Relaxed structures: Sb4Se3Te3

One point defect at a time was put into Sb4Se3Te3: Te-on-Se antisite (site 1 of 6); Te vacancy (site 1 of 6). The perfect cell has 40 atoms. Its lattice was held, and the atoms relaxed.

A neutral Te-on-Se antisite (site 1 of 6) in Sb4Se3Te3 (Pm), 40-atom cell, relaxed in PBE+D3(BJ) (doubtful: the result may have an error that comes from the set-up or the analysis):
40
Lattice="0 -8.2253 0 11.6614 0 -0.0075 -0.008 4.1127 12.2962" pbc="T T T"
Sb 3.785 -6.169 0.285
Sb 3.802 -2.056 0.264
Se 10.107 -2.056 0.633
Te 9.978 -6.169 0.772
Sb 0.467 -4.067 1.767
Te 5.224 -4.115 1.774
Sb 0.467 -0.045 1.767
Te 5.224 0.002 1.774
Se 2.204 -6.169 2.514
Se 2.279 -2.056 2.537
Se 8.082 -4.109 3.595
Se 8.082 -0.004 3.595
Sb 6.352 -6.169 4.418
Te 11.091 -6.169 4.442
Sb 6.341 -2.056 4.425
Te 11.099 -2.056 4.435
Se 4.432 -4.111 5.559
Se 4.432 -0.002 5.559
Sb 9.607 -4.11 5.866
Sb 9.607 -0.003 5.866
Sb 2.108 -2.056 6.312
Sb 2.108 2.056 6.286
Se 7.502 -2.056 6.793
Se 7.507 2.056 6.787
Te 0.639 -4.119 7.731
Te 0.639 0.006 7.731
Sb 5.546 -4.117 7.945
Sb 5.546 0.004 7.945
Te 3.629 -2.056 8.846
Te 3.613 2.056 8.821
Te 9.119 -4.13 9.513
Te 9.119 0.018 9.513
Sb 11.012 -2.056 10.406
Sb 11.045 2.056 10.469
Se 6.337 2.056 10.818
Se 6.405 -2.056 10.881
Te 1.599 -4.108 11.455
Te 1.599 -0.005 11.455
Sb 7.669 -4.142 12.108
Sb 7.669 0.03 12.108

A neutral Te vacancy (site 1 of 6) in Sb4Se3Te3 (Pm), 40-atom cell, relaxed in PBE+D3(BJ):
39
Lattice="0 -8.2253 0 11.6614 0 -0.0075 -0.008 4.1127 12.2962" pbc="T T T"
Sb 3.771 -6.134 0.272
Sb 3.771 -2.092 0.272
Se 9.991 -6.162 0.71
Se 9.991 -2.064 0.71
Sb 0.332 -4.113 1.374
Te 5.167 0 1.685
Te 5.216 -4.113 1.806
Sb 0.456 0 1.762
Se 2.13 -6.109 2.42
Se 2.13 -2.116 2.42
Se 8.078 -4.113 3.598
Se 8.063 0 3.59
Sb 6.358 -6.169 4.447
Te 11.1 -6.16 4.396
Sb 6.358 -2.056 4.447
Te 11.1 -2.065 4.396
Se 4.413 -4.113 5.591
Se 4.434 0 5.57
Sb 9.701 0 5.845
Sb 9.631 -4.113 5.852
Sb 2.116 -2.054 6.324
Sb 2.116 2.054 6.324
Se 7.499 -2.07 6.812
Se 7.499 2.07 6.812
Te 0.638 -4.113 7.732
Te 0.62 0 7.764
Sb 5.563 0 7.946
Sb 5.564 -4.113 7.96
Te 3.622 -2.039 8.852
Te 3.622 2.039 8.852
Te 9.106 0 9.544
Te 9.339 -4.113 9.585
Sb 11.071 -1.923 10.638
Sb 11.071 1.923 10.638
Se 6.402 -2.079 10.865
Se 6.402 2.079 10.865
Te 1.593 -4.113 11.442
Sb 7.727 -4.113 12.094
Sb 7.707 0 12.131
